Trigonal InAg2BiSb2 from first principles

InAg2BiSb2 was built from InAu2BiSb2 (R3m; itself made from AuIn2 by substitution) by replacing Au by Ag.

Structure relaxed by PBE in the program VASP. Relaxed separately: the machine-learned potential PET-OMat-S.

Computing times, on virtual CPUs of a shared server
Method | k-points | One run
PBE (VASP) | 8×8×8 | 2.2 min on 2 CPUs
PET-OMat-S | n/a | under 1 s on 1 CPU
One run is the wall time to compute the 6-atom cell from scratch, at fixed geometry with those k-points, plus any analysis of its bands, orbitals and charges, which differs between methods.

The density of states is a broadened average over interpolated bands, and can be 20% or more from the value at the Fermi level itself. The orbitals' densities at the program's own Fermi level add up to more than the PBE density of states. Two such values in three are over 10% too low, and some by half.

The crystal is trigonal, R3m (No. 160, hexagonal axes), with a = 4.873 Å, c = 23.976 Å. Its sites are In 3a (0, 0, 0.8747); Sb 3a (0, 0, 0.6241), 3a (0, 0, 0.1243); Ag 3a (0, 0, 0.9975), 3a (0, 0, 0.5024); Bi 3a (0, 0, 0.3770).

Property | PBE | PET-OMat-S
Formation energy (eV/atom) | 0.052 | 0.069
Volume per atom (Å³) | 27.39 | 27.53
Density of states at E_F (states/eV per atom) | 0.29 | n/a

It has no band gap in PBE. With 11×11×11 k-points in place of 8×8×8, PBE gives a density of states at E_F of 0.32 states/eV per atom.

At 0 K, PET-OMat-S finds almost no stiffness against one strain. In PBE it is unstable against its elements.